HfZrTi2Nb4Ge4 (Amm2)

This crystal was built from HfTiNb2Ge2 (I4mm) by replacing 50% of the Hf by Zr in an ordered pattern.

How was it computed?
r2SCAN: meta-GGA DFT (VASP), gave the structure
PBEsol: plane-wave DFT (Quantum ESPRESSO), relaxed for itself
MACE-MPA-0: machine-learned potential, relaxed for itself

Computing times, on virtual CPUs of a shared Intel Xeon server
Method | k-points | One run
r2SCAN (VASP) | 7×6×7 | not given
r2SCAN (GPAW) | 7×6×7 | 19 min on 8 CPUs
PBEsol (Quantum ESPRESSO) | 7×6×7 | not given
MACE-MPA-0 | n/a | under 1 s on 1 CPU
One run is the wall time to compute the 12-atom cell from scratch, at fixed geometry with those k-points, plus any analysis of its bands, orbitals and charges, which differs between methods.

The density of states is a broadened average over interpolated bands, and can be 20% or more from the value at the Fermi level itself.

Where are the atoms?
data_HfZrTi2Nb4Ge4
_symmetry_space_group_name_H-M 'Amm2'
_symmetry_Int_Tables_number 38
_cell_length_a 5.389
_cell_length_b 5.4
_cell_length_c 14.615
_cell_angle_alpha 90
_cell_angle_beta 90
_cell_angle_gamma 90
loop_
_atom_site_label
_atom_site_fract_x
_atom_site_fract_y
_atom_site_fract_z
Ti1 0.5 0 0.8522
Ti2 0 0 0.3521
Ge1 0 0 0.5385
Ge2 0.5 0 0.0384
Ge3 0 0 0.8153
Ge4 0.5 0 0.3166
Nb1 0.2504 0.25 0.1787
Zr1 0 0 0.9993
Hf1 0.5 0 0.5004

What does the calculation predict?
Property | Method and value
Formation energy (eV/atom) | r2SCAN gives −0.649, PBEsol gives −0.635, MACE-MPA-0 gives −0.586
Volume per atom (Å³) | r2SCAN gives 17.72, PBEsol gives 17.34, MACE-MPA-0 gives 17.95
Density of states within 0.4 eV of E_F (states/eV per atom) | r2SCAN gives 0.53, PBEsol gives 0.55

It has no band gap in r2SCAN, and the states at the Fermi level are mainly Nb d and Ti d.

What is known of its stability?
At 0 K, MACE-MPA-0 finds it unstable, with imaginary vibration at the zone centre (down to 79i cm⁻¹).